Relaxed structures: Ca4Mg

One point defect at a time was put into Ca4Mg: Mg vacancy; Mg-on-Ca antisite; N interstitial. The perfect cell has 30 atoms. Its lattice was held, and the atoms relaxed.

Ca4Mg (Cc), relaxed in r2SCAN:
{"group": "Cc", "cell": {"a": 10.109, "b": 10.109, "c": 7.789, "beta": 90.0}, "sites": [["Ca", "4a", 0.0508, 0.1812, 0.1568], ["Ca", "4a", 0.181, 0.4493, 0.8431], ["Ca", "4a", 0.3187, 0.0508, 0.8434], ["Ca", "4a", 0.4494, 0.319, 0.1568], ["Mg", "4a", 0.2502, 0.25, 0.4999]]}

Ca4Mg (Cc), relaxed in PBEsol:
{"group": "Cc", "cell": {"a": 9.949, "b": 9.949, "c": 7.682, "beta": 90.0}, "sites": [["Ca", "4a", 0.0514, 0.1813, 0.1568], ["Ca", "4a", 0.1813, 0.4487, 0.8431], ["Ca", "4a", 0.3185, 0.0514, 0.8432], ["Ca", "4a", 0.4487, 0.3185, 0.1569], ["Mg", "4a", 0.2501, 0.25, 0.5]]}

A neutral Mg vacancy in Ca4Mg (Cc), 30-atom cell, relaxed in r2SCAN:
29
Lattice="7.148 -7.148 0 -7.148 0 -7.7888 7.148 7.148 -7.7888" pbc="T T T"
Ca 4.753 1.473 -14.466
Ca 2.352 5.631 -14.433
Ca 1.053 1.871 -12.94
Ca -1.005 5.137 -12.739
Mg 3.678 3.599 -11.819
Mg 3.459 -3.662 -11.547
Ca 9.142 -0.949 -10.465
Ca -1.903 0.94 -10.488
Ca 1.876 -1.01 -10.43
Ca 5.2 0.946 -10.424
Ca 1.747 2.644 -9.102
Ca 5.524 -2.703 -8.953
Ca -1.793 -2.545 -8.969
Ca 8.916 2.588 -8.968
Ca 5.624 4.656 -8.964
Ca 1.447 -4.658 -8.854
Mg 7.158 -0.035 -7.808
Mg 0.009 0.087 -7.84
Ca 2.64 -1.633 -6.613
Ca -2.675 1.644 -6.566
Ca 9.766 -1.725 -6.526
Ca 4.565 1.726 -6.541
Ca -0.954 -1.844 -5.221
Ca 0.925 1.929 -5.18
Ca 6.202 -1.904 -5.106
Ca 0.921 -5.18 -4.964
Mg 3.576 -3.527 -3.917
Ca 5.261 -6.146 -2.751
Ca 1.888 -0.922 -2.754

A neutral Mg vacancy in Ca4Mg (Cc), 30-atom cell, relaxed in PBEsol:
29
Lattice="7.0347 -7.0347 0 -7.0347 0 -7.6819 7.0347 7.0347 -7.6819" pbc="T T T"
Ca 4.654 1.459 -14.27
Ca 2.324 5.527 -14.239
Ca 1.031 1.839 -12.764
Ca -0.985 5.076 -12.574
Mg 3.619 3.541 -11.656
Mg 3.41 -3.603 -11.393
Ca 1.842 -0.989 -10.288
Ca 8.995 -0.927 -10.326
Ca -1.866 0.918 -10.347
Ca 5.126 0.932 -10.278
Ca 1.734 2.601 -8.979
Ca 8.77 2.55 -8.858
Ca 5.433 -2.664 -8.835
Ca -1.77 -2.509 -8.846
Ca 5.523 4.581 -8.836
Ca 1.435 -4.576 -8.729
Mg 7.05 -0.033 -7.7
Mg 0.007 0.083 -7.733
Ca 2.602 -1.609 -6.515
Ca -2.635 1.619 -6.466
Ca 4.494 1.707 -6.45
Ca 9.611 -1.71 -6.435
Ca -0.937 -1.806 -5.144
Ca 0.909 1.889 -5.106
Ca 6.106 -1.869 -5.039
Ca 0.898 -5.117 -4.915
Mg 3.513 -3.476 -3.861
Ca 5.195 -6.048 -2.697
Ca 1.845 -0.905 -2.702

A neutral N interstitial in Ca4Mg (Cc), 30-atom cell, relaxed in r2SCAN:
31
Lattice="7.148 -7.148 0 -7.148 0 -7.7888 7.148 7.148 -7.7888" pbc="T T T"
Ca 4.648 1.712 -14.414
Ca 2.69 5.416 -14.367
Ca 1.068 1.956 -12.966
Ca -0.901 5.173 -12.867
Mg 3.681 3.633 -11.685
Mg 3.596 -3.572 -11.644
Ca 1.747 -0.995 -10.619
Ca 5.131 0.866 -10.535
Ca 9.037 -0.965 -10.428
Ca -1.779 1.071 -10.386
Ca -1.66 -2.584 -9.133
Ca 1.654 2.68 -9.056
Ca 1.625 -4.529 -8.956
Ca 8.848 2.566 -9.042
Ca 5.55 4.357 -8.961
Ca 5.458 -2.473 -8.814
Mg 0.162 -0.014 -7.764
Mg 6.987 0.002 -7.781
Mg 7.199 7.021 -7.819
N 5.103 -0.814 -7.195
Ca 2.935 -1.605 -6.752
Ca 9.838 -1.581 -6.6
Ca 4.473 1.372 -6.598
Ca -2.61 1.509 -6.613
Ca 6.052 -1.745 -5.319
Ca -0.744 -1.993 -5.182
Ca 0.987 -5.374 -5.123
Ca 0.869 2.075 -5.103
Mg 3.589 -3.669 -3.972
Ca 5.237 -6.346 -2.695
Ca 2.037 -0.898 -2.74

A neutral N interstitial in Ca4Mg (Cc), 30-atom cell, relaxed in PBEsol:
31
Lattice="7.0347 -7.0347 0 -7.0347 0 -7.6819 7.0347 7.0347 -7.6819" pbc="T T T"
Ca 4.57 1.697 -14.203
Ca 2.646 5.325 -14.169
Ca 1.037 1.918 -12.794
Ca -0.878 5.108 -12.692
Mg -3.492 3.511 -11.511
Mg 3.608 3.572 -11.516
Ca 1.739 -0.969 -10.463
Ca 5.073 0.86 -10.392
Ca 8.896 -0.935 -10.292
Ca -1.75 1.036 -10.253
Ca -1.632 -2.548 -8.992
Ca 1.612 -4.458 -8.858
Ca 8.728 2.531 -8.916
Ca 1.62 2.65 -8.931
Ca 5.464 4.286 -8.834
Ca 5.349 -2.439 -8.709
Mg 0.151 -0.01 -7.657
Mg 6.902 0.005 -7.688
Mg 7.086 6.921 -7.709
N 5.001 -0.82 -7.085
Ca 2.864 -1.608 -6.635
Ca 9.694 -1.558 -6.513
Ca 4.387 1.349 -6.525
Ca -2.579 1.497 -6.529
Ca 5.977 -1.725 -5.24
Ca 0.971 -5.272 -5.059
Ca -0.756 -1.943 -5.099
Ca 0.847 2.022 -5.031
Mg 3.551 -3.614 -3.909
Ca 1.995 -0.892 -2.697
Ca 5.167 -6.242 -2.647
